Relaxed structures: Ru2CoCu

One point defect at a time was put into Ru2CoCu: Cu-on-Co antisite; Co-on-Cu antisite; Ru-on-Cu antisite. The perfect cell has 36 atoms. Its lattice was held, and the atoms relaxed.

Ru2CoCu (P-6m2), spin-polarized, relaxed in PBEsol:
{"group": "P-6m2", "cell": {"a": 2.615, "c": 8.28}, "sites": [["Co", "1b", 0, 0, 0.5], ["Cu", "1a", 0, 0, 0], ["Ru", "2h", "1/3", "2/3", 0.2617]]}

A neutral Cu-on-Co antisite in Ru2CoCu (P-6m2), 36-atom cell, spin-polarized, relaxed in PBEsol:
{"group": "P-6m2", "cell": {"a": 7.846, "c": 8.28}, "sites": [["Co", "1d", "1/3", "2/3", 0.5], ["Co", "1f", "2/3", "1/3", 0.5], ["Co", "6m", 0.0018, 0.3366, 0.5], ["Cu", "1a", 0, 0, 0], ["Cu", "1b", 0, 0, 0.5], ["Cu", "1c", "1/3", "2/3", 0], ["Cu", "1e", "2/3", "1/3", 0], ["Cu", "6l", 0.3348, 0.0009, 0], ["Ru", "6n", 0.1109, 0.5554, 0.2611], ["Ru", "6n", 0.1118, 0.2236, 0.257], ["Ru", "6n", 0.4443, 0.2222, 0.263]]}

A neutral Cu-on-Co antisite in Ru2CoCu (P-6m2), 36-atom cell, spin-polarized, relaxed in r2SCAN (doubtful):
{"group": "P-6m2", "cell": {"a": 7.884, "c": 8.402}, "sites": [["Co", "1d", "1/3", "2/3", 0.5], ["Co", "1f", "2/3", "1/3", 0.5], ["Co", "6m", 0.0027, 0.3372, 0.5], ["Cu", "1a", 0, 0, 0], ["Cu", "1b", 0, 0, 0.5], ["Cu", "1c", "1/3", "2/3", 0], ["Cu", "1e", "2/3", "1/3", 0], ["Cu", "6l", 0.3341, 0.0005, 0], ["Ru", "6n", 0.1111, 0.5555, 0.2591], ["Ru", "6n", 0.1115, 0.2229, 0.2568], ["Ru", "6n", 0.4445, 0.2222, 0.2612]]}

A neutral Co-on-Cu antisite in Ru2CoCu (P-6m2), 36-atom cell, spin-polarized, relaxed in PBEsol:
{"group": "P-6m2", "cell": {"a": 7.846, "c": 8.28}, "sites": [["Co", "1a", 0, 0, 0], ["Co", "1b", 0, 0, 0.5], ["Co", "1d", "1/3", "2/3", 0.5], ["Co", "1f", "2/3", "1/3", 0.5], ["Co", "6m", 0.001, 0.3332, 0.5], ["Cu", "1c", "1/3", "2/3", 0], ["Cu", "1e", "2/3", "1/3", 0], ["Cu", "6l", 0.3341, 0.0007, 0], ["Ru", "6n", 0.1109, 0.2218, 0.2571], ["Ru", "6n", 0.1114, 0.5557, 0.2618], ["Ru", "6n", 0.4449, 0.2225, 0.2623]]}

A neutral Co-on-Cu antisite in Ru2CoCu (P-6m2), 36-atom cell, spin-polarized, relaxed in r2SCAN (doubtful):
{"group": "P-6m2", "cell": {"a": 7.884, "c": 8.402}, "sites": [["Co", "1a", 0, 0, 0], ["Co", "1b", 0, 0, 0.5], ["Co", "1d", "1/3", "2/3", 0.5], ["Co", "1f", "2/3", "1/3", 0.5], ["Co", "6m", 0.3318, 0.0003, 0.5], ["Cu", "1c", "1/3", "2/3", 0], ["Cu", "1e", "2/3", "1/3", 0], ["Cu", "6l", 0.3343, 0.0001, 0], ["Ru", "6n", 0.1112, 0.5556, 0.2609], ["Ru", "6n", 0.1114, 0.2227, 0.2562], ["Ru", "6n", 0.4448, 0.2224, 0.2606]]}

A neutral Ru-on-Cu antisite in Ru2CoCu (P-6m2), 36-atom cell, spin-polarized, relaxed in PBEsol:
{"group": "P-6m2", "cell": {"a": 7.846, "c": 8.28}, "sites": [["Co", "1b", 0, 0, 0.5], ["Co", "1d", "1/3", "2/3", 0.5], ["Co", "1f", "2/3", "1/3", 0.5], ["Co", "6m", 0.0002, 0.3337, 0.5], ["Cu", "1c", "1/3", "2/3", 0], ["Cu", "1e", "2/3", "1/3", 0], ["Cu", "6l", 0.3375, 0.0006, 0], ["Ru", "1a", 0, 0, 0], ["Ru", "6n", 0.1116, 0.5558, 0.2624], ["Ru", "6n", 0.1124, 0.2248, 0.2574], ["Ru", "6n", 0.4452, 0.2226, 0.262]]}

A neutral Ru-on-Cu antisite in Ru2CoCu (P-6m2), 36-atom cell, spin-polarized, relaxed in r2SCAN (doubtful):
{"group": "P-6m2", "cell": {"a": 7.884, "c": 8.402}, "sites": [["Co", "1b", 0, 0, 0.5], ["Co", "1d", "1/3", "2/3", 0.5], ["Co", "1f", "2/3", "1/3", 0.5], ["Co", "6m", 0.3325, 0.0009, 0.5], ["Cu", "1c", "1/3", "2/3", 0], ["Cu", "1e", "2/3", "1/3", 0], ["Cu", "6l", 0.338, 0.001, 0], ["Ru", "1a", 0, 0, 0], ["Ru", "6n", 0.1113, 0.5557, 0.2615], ["Ru", "6n", 0.1127, 0.2254, 0.2549], ["Ru", "6n", 0.4453, 0.2227, 0.2608]]}
